Computed properties of AuGaSSe (P3m1)

AuGaSSe was derived from AuAlSSe (P3m1; itself made from ZnSe by substitution) by replacing Al by Ga.

Method
GPAW relaxed the cell in PBE+D3(BJ), with GPAW's PBE PAW data sets, plane waves to 550 eV, Gaussian smearing of 0.1 eV, D3(BJ) dispersion. A copy was also relaxed with LDA (VASP).

Computing times, on virtual CPUs of a shared server
Method | k-points | One run
PBE+D3(BJ) (GPAW) | 10×10×5 | 52 s on 2 CPUs
LDA (VASP) | 10×10×5 | not given
r2SCAN (GPAW) | 10×10×5 | 3 min on 2 CPUs
One run is the wall time to compute the 4-atom cell from scratch, at fixed geometry with those k-points, plus any analysis of its bands, orbitals and charges, which differs between methods.

A machine-learned potential finds that this structure, once disturbed, distorts and gains at least 57 meV per atom. The density of states is a broadened average over interpolated bands, and can be 20% or more from the value at the Fermi level itself. The formation energy's elemental references include the S8 molecule. The Fermi velocity is from interpolated bands, which at times puts it 10 to 20% too low.

Structure
{"space_group": "P3m1 (No. 156)", "abc_angstrom": [4.095, 4.095, 6.57], "angles": [90, 90, 120], "sites": [["Ga", "1b", 0.3333, 0.6667, 0.0332], ["S", "1b", 0.3333, 0.6667, 0.3819], ["Se", "1c", 0.6667, 0.3333, 0.8818], ["Au", "1c", 0.6667, 0.3333, 0.4531]]}

Properties
Property | PBE+D3(BJ) | LDA
Formation energy (eV/atom) | −0.247 | −0.260
Volume per atom (Å³) | 23.86 | 22.61
Density of states at E_F (states/eV per atom) | 0.20 | 0.21
Mean Fermi velocity (10⁵ m/s) | 3.2 | 3.1

It has no band gap in PBE+D3(BJ).